Crystal record: WSiO4 (Pmmm)

WSiO4 was modelled from SiO2 (P42/mnm) by replacing 50% of the Si by W in an ordered pattern, then rearranging the W and Si atoms into a pattern of space group Pmm2.

Structure relaxed by r2SCAN in the program VASP. Relaxed separately: PBEsol (VASP) and the machine-learned potential CHGNet 0.3.0.

Computing times, on virtual CPUs of a shared Intel Xeon server
Method | k-points | One run
r2SCAN (VASP) | 5×5×5 | 4.6 min on 4 CPUs
PBEsol (VASP) | 5×5×5 | 3.9 min on 2 CPUs
MVS (VASP) | 5×5×5 | 7.3 min on 2 CPUs
LAK (VASP) | 5×5×5 | 17 min on 1 CPU
CHGNet 0.3.0 | n/a | under 1 s on 1 CPU
One run is the wall time to compute the 24-atom cell from scratch, at fixed geometry with those k-points, plus any analysis of its bands, orbitals and charges, which differs between methods.

A machine-learned potential finds that this structure, once disturbed, distorts and gains at least 8 meV per atom. The density of states is a broadened average over interpolated bands, and can be 20% or more from the value at the Fermi level itself.

data_WSiO4
_symmetry_space_group_name_H-M 'Pmmm'
_symmetry_Int_Tables_number 47
_cell_length_a 5.744
_cell_length_b 6.273
_cell_length_c 6.441
_cell_angle_alpha 90
_cell_angle_beta 90
_cell_angle_gamma 90
loop_
_atom_site_label
_atom_site_fract_x
_atom_site_fract_y
_atom_site_fract_z
O1 0.267 0.2048 0.5
O2 0.2817 0.3146 0
O3 0.5 0.5 0.3139
O4 0 0 0.1997
O5 0 0.5 0.3184
O6 0.5 0 0.2407
W1 0.2868 0 0
Si1 0.2627 0.5 0.5
W2 0 0 0.5
Si2 0.5 0.5 0
W3 0 0.5 0
Si3 0.5 0 0.5

At 0 K, CHGNet 0.3.0 finds it unstable, with imaginary vibration at the zone centre (down to 394i cm⁻¹). In r2SCAN another ordering, of space group Pmm2, lies 20 meV/atom lower.

Property | Method and value
Formation energy (eV/atom) | r2SCAN gives −2.288, PBEsol gives −2.221
Volume per atom (Å³) | r2SCAN gives 9.67, PBEsol gives 9.66, CHGNet 0.3.0 gives 10.23
Density of states within 0.4 eV of E_F (states/eV per atom) | r2SCAN gives 0.30, PBEsol gives 0.36

It has no band gap in r2SCAN, and the states at the Fermi level are mainly W d. The hybrid HSE06 in the program VASP has no result, as it failed a test of convergence.